Relaxed structures: CsI

One point defect at a time was put into CsI: I vacancy; Cs-on-I antisite; Cs vacancy. The perfect cell has 32 atoms. Its lattice was held, and the atoms relaxed.

A neutral I vacancy in CsI (Fm-3m), 32-atom cell, spin-polarized, relaxed in PBEsol (VASP):
{"group": "Im-3m", "cell": {"a": 15.292}, "sites": [["Cs", "8c", 0.25, 0.25, 0.25], ["Cs", "12d", 0, 0.25, 0.5], ["Cs", "12e", 0, 0, 0.2498], ["I", "6b", 0, 0, 0.5], ["I", "24h", 0, 0.2498, 0.2498]]}

A neutral Cs-on-I antisite in CsI (Fm-3m), 32-atom cell, relaxed in PBEsol (VASP):
{"group": "Im-3m", "cell": {"a": 15.292}, "sites": [["Cs", "2a", 0, 0, 0], ["Cs", "8c", 0.25, 0.25, 0.25], ["Cs", "12d", 0, 0.25, 0.5], ["Cs", "12e", 0, 0, 0.2678], ["I", "6b", 0, 0, 0.5], ["I", "24h", 0, 0.2507, 0.2507]]}

A neutral Cs vacancy in CsI (Fm-3m), 32-atom cell, spin-polarized, relaxed in PBEsol (VASP):
{"group": "Im-3m", "cell": {"a": 15.292}, "sites": [["Cs", "6b", 0, 0, 0.5], ["Cs", "24h", 0, 0.2487, 0.2487], ["I", "8c", 0.25, 0.25, 0.25], ["I", "12d", 0, 0.25, 0.5], ["I", "12e", 0, 0, 0.2592]]}
